Computed properties of In2AlGaTe4 (P3m1)

This crystal was derived from InGaSe2 (P-6m2; itself made from GaSe by substitution) by replacing Se by Te, then replacing 50% of the Ga by Al in an ordered pattern.

Structure relaxed by PBE+D3(BJ) in the program VASP. Also run on that structure: G0W0@PBE (VASP) and PBEsol+D3+SOC (GPAW).

Computing times, on virtual CPUs of a shared server
Method | k-points | One run
PBE+D3(BJ) (VASP) | 7×7×2 | not given
PBEsol+D3+SOC (GPAW) | 7×7×2 | 2.3 min on 2 CPUs
r2SCAN+rVV10 (VASP) | 7×7×2 | not given
HSE06@PBE (GPAW) | 4×4×1 | 47 s on 2 CPUs
G0W0@PBE (VASP) | 3×3×1 | not given
One run is the wall time to compute the 8-atom cell from scratch, at fixed geometry with those k-points, plus any analysis of its bands, orbitals and charges, which differs between methods.

The G0W0@PBE k-mesh misses a band edge, which was reached by a step of 0.41 eV along the PBE+D3(BJ) bands. In PBE+D3(BJ), the conduction edge lies off the points of symmetry and was only roughly located, which at times puts the electron mass 10% or more off.

data_In2AlGaTe4
_symmetry_space_group_name_H-M 'P3m1'
_symmetry_Int_Tables_number 156
_cell_length_a 4.19
_cell_length_b 4.19
_cell_length_c 17.054
_cell_angle_alpha 90
_cell_angle_beta 90
_cell_angle_gamma 120
loop_
_atom_site_label
_atom_site_fract_x
_atom_site_fract_y
_atom_site_fract_z
Al1 0.3333 0.6667 0.0722
Ga1 0.3333 0.6667 0.9268
Te1 0 0 0.8543
Te2 0 0 0.1434
Te3 0.6667 0.3333 0.6686
Te4 0.6667 0.3333 0.3328
In1 0 0 0.4194
In2 0 0 0.5824

Property | Method and value
Band gap (eV) | PBE+D3(BJ) gives 0.45, G0W0@PBE gives 0.86, PBEsol+D3+SOC gives 0.26
Formation energy (eV/atom) | PBE+D3(BJ) gives −0.272
Volume per atom (Å³) | PBE+D3(BJ) gives 32.42
Bulk modulus (GPa) | PBE+D3(BJ) gives 25
Harmonic-mean electron mass (m_e) | PBE+D3(BJ) gives 0.480

In PBE+D3(BJ) the gap is indirect; the valence edge is mainly Te p; the conduction edge is mainly In s and Te p.

At 0 K, PBE+D3(BJ) finds no imaginary vibration at the zone centre. Its PBE+D3(BJ) energy of mixing from InGaTe2 and InAlTe2 in the P-6m2 structure is −4 meV/atom.